Relaxed structures: ZrPd3Ge2

In ZrPd3Ge2, one Ge atom in 8 (next to 8 Pd and 1 Zr) was replaced by Al or Bi. All runs used one cell of 24 atoms, in which the atoms and the lattice relaxed.

ZrPd3Ge2 (Pmc21), relaxed in r2SCAN:
{"group": "Pmc2_1", "cell": {"a": 3.734, "b": 7.806, "c": 6.782}, "sites": [["Ge", "2a", 0, 0.3941, 0.7384], ["Ge", "2b", 0.5, 0.1405, 0.1979], ["Pd", "2a", 0, 0.3251, 0.0928], ["Pd", "2b", 0.5, 0.171, 0.8125], ["Pd", "2b", 0.5, 0.3844, 0.466], ["Zr", "2a", 0, 0.0808, 0.5002]]}

ZrPd3Ge2 (Pmc21), relaxed in PBEsol:
{"group": "Pmc2_1", "cell": {"a": 3.728, "b": 7.719, "c": 6.701}, "sites": [["Ge", "2a", 0, 0.3946, 0.7375], ["Ge", "2b", 0.5, 0.1389, 0.1997], ["Pd", "2a", 0, 0.3216, 0.0946], ["Pd", "2b", 0.5, 0.174, 0.8131], ["Pd", "2b", 0.5, 0.3894, 0.4622], ["Zr", "2a", 0, 0.0814, 0.5007]]}

ZrPd3Ge2 (Pmc21), relaxed in HSE06:
{"group": "Pmc2_1", "cell": {"a": 3.671, "b": 7.847, "c": 6.811}, "sites": [["Ge", "2a", 0, 0.1405, 0.1967], ["Ge", "2b", 0.5, 0.3951, 0.7407], ["Pd", "2a", 0, 0.1697, 0.8115], ["Pd", "2a", 0, 0.3847, 0.466], ["Pd", "2b", 0.5, 0.3272, 0.0931], ["Zr", "2b", 0.5, 0.0811, 0.4998]]}

Al substituting for Ge (next to 8 Pd and 1 Zr) in ZrPd3Ge2 (Pmc21), 1 in 8, relaxed in r2SCAN:
24
Lattice="-7.3557 0 0 3.6778 -0.0069 6.8179 0 7.8674 -0.0081" pbc="T T T"
Zr 0 0.638 0.009
Pd -3.678 5.268 0.62
Pd 0 5.328 0.614
Ge -5.499 6.762 1.337
Ge -1.857 6.762 1.337
Ge -3.678 3.061 1.578
Al 0 3.181 1.715
Pd -5.552 1.347 2.127
Pd -1.803 1.347 2.127
Pd -5.543 4.847 3.159
Pd -1.813 4.847 3.159
Zr -3.678 7.212 3.414
Zr 0 7.24 3.383
Pd -3.678 2.567 4.004
Pd 0 2.56 4.098
Ge -1.851 1.095 4.745
Ge 1.851 1.095 4.745
Ge -3.678 4.74 5.04
Ge 0 4.779 5.012
Pd -1.83 6.526 5.529
Pd 1.83 6.526 5.529
Pd -1.936 2.985 6.596
Pd 1.936 2.985 6.596
Zr 0 0.624 6.814

Al substituting for Ge (next to 8 Pd and 1 Zr) in ZrPd3Ge2 (Pmc21), 1 in 8, relaxed in PBEsol:
24
Lattice="-7.3129 0 0 3.6565 -0.0067 6.7519 0 7.8045 -0.0079" pbc="T T T"
Zr -3.656 0.634 0.001
Zr 0 0.634 0.011
Pd -3.656 5.241 0.623
Pd 0 5.305 0.617
Ge -5.466 6.722 1.333
Ge -1.847 6.722 1.333
Ge -3.656 3.044 1.567
Al 0 3.165 1.696
Pd -5.523 1.353 2.108
Pd -1.79 1.353 2.108
Pd -5.487 4.786 3.109
Pd -1.826 4.786 3.109
Zr -3.656 7.155 3.382
Zr 0 7.174 3.354
Pd -3.656 2.53 3.981
Pd 0 2.522 4.071
Ge -1.84 1.07 4.705
Ge 1.84 1.07 4.705
Ge -3.656 4.701 4.994
Ge 0 4.735 4.957
Pd -1.819 6.458 5.481
Pd 1.819 6.458 5.481
Pd -1.91 2.981 6.505
Pd 1.91 2.981 6.505

Al substituting for Ge (next to 8 Pd and 1 Zr) in ZrPd3Ge2 (Pmc21), 1 in 8, relaxed in HSE06:
24
Lattice="-7.1614 0 0 3.5807 -0.0013 6.8871 0 7.9437 -0.0017" pbc="T T T"
Zr 0 0.659 0.006
Pd -3.581 5.287 0.628
Pd 0 5.366 0.625
Ge -5.348 6.828 1.342
Ge -1.814 6.828 1.342
Ge -3.581 3.096 1.624
Al 0 3.229 1.743
Pd -5.418 1.335 2.142
Pd -1.743 1.335 2.142
Pd -5.381 4.909 3.204
Pd -1.781 4.909 3.204
Zr 0 7.282 3.426
Zr -3.581 7.279 3.454
Pd -3.581 2.623 4.044
Pd 0 2.616 4.132
Ge -1.802 1.112 4.778
Ge 1.802 1.112 4.778
Ge -3.581 4.78 5.125
Ge 0 4.813 5.09
Pd -1.774 6.616 5.582
Pd 1.774 6.616 5.582
Pd -1.872 3.011 6.669
Pd 1.872 3.011 6.669
Zr 0 0.655 6.885

Bi substituting for Ge (next to 8 Pd and 1 Zr) in ZrPd3Ge2 (Pmc21), 1 in 8, relaxed in r2SCAN:
24
Lattice="-7.5138 0 0 3.7569 0.0114 6.8721 0 7.9079 0.0135" pbc="T T T"
Pd 0 5.628 0.546
Pd -3.757 5.342 0.654
Ge -5.59 6.812 1.39
Ge -1.924 6.812 1.39
Bi 0 3.162 1.541
Ge -3.757 3.201 1.774
Pd -5.446 1.299 2.168
Pd -2.068 1.299 2.168
Pd -5.527 4.888 3.255
Pd -1.986 4.888 3.255
Zr 0 7.292 3.415
Zr -3.757 7.242 3.497
Pd 0 2.494 4.146
Pd -3.757 2.608 4.177
Ge -1.902 1.063 4.788
Ge 1.902 1.063 4.788
Ge 0 4.767 5.041
Ge -3.757 4.831 5.123
Pd -1.784 6.539 5.58
Pd 1.784 6.539 5.58
Pd -1.553 3.004 6.571
Pd 1.552 3.004 6.571
Zr -3.757 0.624 6.829
Zr 0 0.645 6.839

Bi substituting for Ge (next to 8 Pd and 1 Zr) in ZrPd3Ge2 (Pmc21), 1 in 8, relaxed in PBEsol:
24
Lattice="-7.4672 0 0 3.7336 0.0165 6.8013 0 7.8423 0.0193" pbc="T T T"
Pd -3.734 5.309 0.644
Pd 0 5.613 0.57
Ge -5.542 6.768 1.396
Ge -1.925 6.768 1.396
Bi 0 3.156 1.506
Ge -3.734 3.178 1.754
Pd -5.419 1.309 2.154
Pd -2.048 1.309 2.154
Pd -5.48 4.824 3.212
Pd -1.987 4.824 3.212
Zr 0 7.227 3.382
Zr -3.734 7.177 3.482
Pd 0 2.455 4.084
Pd -3.734 2.562 4.153
Ge -1.884 1.048 4.747
Ge 1.884 1.048 4.747
Ge 0 4.731 4.965
Ge -3.734 4.773 5.098
Pd -1.782 6.475 5.534
Pd 1.782 6.475 5.534
Pd -1.545 3.009 6.475
Pd 1.545 3.009 6.475
Zr -3.734 0.637 6.773
Zr 0 0.641 6.773

Bi substituting for Ge (next to 8 Pd and 1 Zr) in ZrPd3Ge2 (Pmc21), 1 in 8, relaxed in HSE06:
24
Lattice="-7.193 0 0 3.5965 0.019 6.9909 0 8.0356 0.0222" pbc="T T T"
Pd 0 5.619 0.577
Pd -3.596 5.397 0.713
Ge -5.354 6.955 1.379
Ge -1.839 6.955 1.379
Bi 0 3.136 1.591
Ge -3.596 3.264 1.818
Pd -5.117 1.281 2.242
Pd -2.076 1.281 2.242
Pd -5.303 4.994 3.302
Pd -1.89 4.994 3.302
Zr 0 7.447 3.464
Zr -3.596 7.297 3.59
Pd 0 2.564 4.205
Pd -3.596 2.744 4.258
Ge -1.846 1.083 4.871
Ge 1.846 1.083 4.871
Ge 0 4.811 5.155
Ge -3.596 4.922 5.261
Pd -1.644 6.643 5.657
Pd 1.644 6.643 5.657
Pd -1.513 3.108 6.67
Pd 1.513 3.108 6.67
Zr 0 0.721 6.939
Zr -3.596 0.626 6.952
